Relaxed structures: Zr2AgZn

In Zr2AgZn, every Zn atom was replaced by Cu, Ga or Cd. Each began in the structure of Zr2AgZn, and the atoms and the lattice relaxed within its symmetry.

Zr2AgZn (P4/mmm), relaxed in rev-vdW-DF2 (VASP):
{"group": "P4/mmm", "cell": {"a": 3.093, "c": 7.897}, "sites": [["Ag", "1c", 0.5, 0.5, 0], ["Zn", "1d", 0.5, 0.5, 0.5], ["Zr", "2g", 0, 0, 0.2626]]}

Zr2AgZn (P4/mmm), relaxed in SOGGA (VASP):
{"group": "P4/mmm", "cell": {"a": 3.058, "c": 7.837}, "sites": [["Ag", "1c", 0.5, 0.5, 0], ["Zn", "1d", 0.5, 0.5, 0.5], ["Zr", "2g", 0, 0, 0.2622]]}

Zr2AgZn (P4/mmm), relaxed in r2SCAN+SOC (our DFT code):
{"group": "P4/mmm", "cell": {"a": 3.121, "c": 7.833}, "sites": [["Ag", "1c", 0.5, 0.5, 0], ["Zn", "1d", 0.5, 0.5, 0.5], ["Zr", "2g", 0, 0, 0.2636]]}

Zr2AgZn (P4/mmm), relaxed in AM05 (SIESTA):
{"group": "P4/mmm", "cell": {"a": 3.035, "c": 7.945}, "sites": [["Ag", "1c", 0.5, 0.5, 0], ["Zn", "1d", 0.5, 0.5, 0.5], ["Zr", "2g", 0, 0, 0.2631]]}

Zr2AgCu (P4/mmm), unstable to distortion according to a learned potential, relaxed in PBEsol (our DFT code):
{"group": "P4/mmm", "cell": {"a": 2.946, "c": 8.168}, "sites": [["Ag", "1c", 0.5, 0.5, 0], ["Cu", "1d", 0.5, 0.5, 0.5], ["Zr", "2g", 0, 0, 0.2702]]}

Zr2AgCu (P4/mmm), unstable to distortion according to a learned potential, relaxed in SOGGA (VASP):
{"group": "P4/mmm", "cell": {"a": 2.94, "c": 8.135}, "sites": [["Ag", "1c", 0.5, 0.5, 0], ["Cu", "1d", 0.5, 0.5, 0.5], ["Zr", "2g", 0, 0, 0.2695]]}

Zr2AgCu (P4/mmm), unstable to distortion according to a learned potential, relaxed in r2SCAN+SOC (our DFT code):
{"group": "P4/mmm", "cell": {"a": 3.0, "c": 8.146}, "sites": [["Ag", "1c", 0.5, 0.5, 0], ["Cu", "1d", 0.5, 0.5, 0.5], ["Zr", "2g", 0, 0, 0.2713]]}

Zr2AgCu (P4/mmm), unstable to distortion according to a learned potential, relaxed in HSE06 (our DFT code):
{"group": "P4/mmm", "cell": {"a": 2.996, "c": 8.267}, "sites": [["Ag", "1c", 0.5, 0.5, 0], ["Cu", "1d", 0.5, 0.5, 0.5], ["Zr", "2g", 0, 0, 0.2708]]}

Zr2AgCu (P4/mmm), unstable to distortion according to a learned potential, relaxed in AM05 (SIESTA):
{"group": "P4/mmm", "cell": {"a": 2.933, "c": 8.186}, "sites": [["Ag", "1c", 0.5, 0.5, 0], ["Cu", "1d", 0.5, 0.5, 0.5], ["Zr", "2g", 0, 0, 0.2709]]}

Zr2AgGa (P4/mmm), relaxed in SOGGA (VASP):
{"group": "P4/mmm", "cell": {"a": 3.029, "c": 8.011}, "sites": [["Ag", "1c", 0.5, 0.5, 0], ["Ga", "1d", 0.5, 0.5, 0.5], ["Zr", "2g", 0, 0, 0.2579]]}

Zr2AgGa (P4/mmm), relaxed in r2SCAN+SOC (our DFT code):
{"group": "P4/mmm", "cell": {"a": 3.071, "c": 8.098}, "sites": [["Ag", "1c", 0.5, 0.5, 0], ["Ga", "1d", 0.5, 0.5, 0.5], ["Zr", "2g", 0, 0, 0.2593]]}

Zr2AgGa (P4/mmm), relaxed in HSE06 (our DFT code):
{"group": "P4/mmm", "cell": {"a": 3.105, "c": 7.957}, "sites": [["Ag", "1c", 0.5, 0.5, 0], ["Ga", "1d", 0.5, 0.5, 0.5], ["Zr", "2g", 0, 0, 0.2584]]}

Zr2AgGa (P4/mmm), relaxed in AM05 (SIESTA):
{"group": "P4/mmm", "cell": {"a": 3.036, "c": 8.032}, "sites": [["Ag", "1c", 0.5, 0.5, 0], ["Ga", "1d", 0.5, 0.5, 0.5], ["Zr", "2g", 0, 0, 0.2579]]}

Zr2AgCd (P4/mmm), relaxed in PBEsol (our DFT code):
{"group": "P4/mmm", "cell": {"a": 3.026, "c": 8.638}, "sites": [["Ag", "1c", 0.5, 0.5, 0], ["Cd", "1d", 0.5, 0.5, 0.5], ["Zr", "2g", 0, 0, 0.241]]}

Zr2AgCd (P4/mmm), relaxed in rev-vdW-DF2 (VASP):
{"group": "P4/mmm", "cell": {"a": 3.055, "c": 8.682}, "sites": [["Ag", "1c", 0.5, 0.5, 0], ["Cd", "1d", 0.5, 0.5, 0.5], ["Zr", "2g", 0, 0, 0.2407]]}

Zr2AgCd (P4/mmm), relaxed in SOGGA (VASP):
{"group": "P4/mmm", "cell": {"a": 3.021, "c": 8.603}, "sites": [["Ag", "1c", 0.5, 0.5, 0], ["Cd", "1d", 0.5, 0.5, 0.5], ["Zr", "2g", 0, 0, 0.2406]]}

Zr2AgCd (P4/mmm), relaxed in r2SCAN+SOC (our DFT code):
{"group": "P4/mmm", "cell": {"a": 3.08, "c": 8.644}, "sites": [["Ag", "1c", 0.5, 0.5, 0], ["Cd", "1d", 0.5, 0.5, 0.5], ["Zr", "2g", 0, 0, 0.2414]]}

Zr2AgCd (P4/mmm), relaxed in HSE06 (our DFT code):
{"group": "P4/mmm", "cell": {"a": 3.095, "c": 8.648}, "sites": [["Ag", "1c", 0.5, 0.5, 0], ["Cd", "1d", 0.5, 0.5, 0.5], ["Zr", "2g", 0, 0, 0.2404]]}

Zr2AgCd (P4/mmm), relaxed in AM05 (SIESTA):
{"group": "P4/mmm", "cell": {"a": 3.017, "c": 8.647}, "sites": [["Ag", "1c", 0.5, 0.5, 0], ["Cd", "1d", 0.5, 0.5, 0.5], ["Zr", "2g", 0, 0, 0.2413]]}

Zr2AgCd (P4/mmm), held on the lattice of Zr2AgZn, relaxed in r2SCAN (our DFT code):
{"group": "P4/mmm", "cell": {"a": 3.112, "c": 7.878}, "sites": [["Ag", "1c", 0.5, 0.5, 0], ["Cd", "1d", 0.5, 0.5, 0.5], ["Zr", "2g", 0, 0, 0.2429]]}

Zr2AgCd (P4/mmm), held on the lattice of Zr2AgZn, relaxed in PBEsol (our DFT code):
{"group": "P4/mmm", "cell": {"a": 3.062, "c": 7.872}, "sites": [["Ag", "1c", 0.5, 0.5, 0], ["Cd", "1d", 0.5, 0.5, 0.5], ["Zr", "2g", 0, 0, 0.2426]]}

Zr2AgCd (P4/mmm), held on the lattice of Zr2AgZn, relaxed in SOGGA (VASP):
{"group": "P4/mmm", "cell": {"a": 3.058, "c": 7.836}, "sites": [["Ag", "1c", 0.5, 0.5, 0], ["Cd", "1d", 0.5, 0.5, 0.5], ["Zr", "2g", 0, 0, 0.2422]]}

Zr2AgCd (P4/mmm), held on the lattice of Zr2AgZn, relaxed in r2SCAN+SOC (our DFT code):
{"group": "P4/mmm", "cell": {"a": 3.121, "c": 7.834}, "sites": [["Ag", "1c", 0.5, 0.5, 0], ["Cd", "1d", 0.5, 0.5, 0.5], ["Zr", "2g", 0, 0, 0.2432]]}

Zr2AgCd (P4/mmm), held on the lattice of Zr2AgZn, relaxed in HSE06 (our DFT code):
{"group": "P4/mmm", "cell": {"a": 3.14, "c": 7.818}, "sites": [["Ag", "1c", 0.5, 0.5, 0], ["Cd", "1d", 0.5, 0.5, 0.5], ["Zr", "2g", 0, 0, 0.2443]]}

Zr2AgCd (P4/mmm), held on the lattice of Zr2AgZn, relaxed in AM05 (SIESTA):
{"group": "P4/mmm", "cell": {"a": 3.035, "c": 7.943}, "sites": [["Ag", "1c", 0.5, 0.5, 0], ["Cd", "1d", 0.5, 0.5, 0.5], ["Zr", "2g", 0, 0, 0.2426]]}
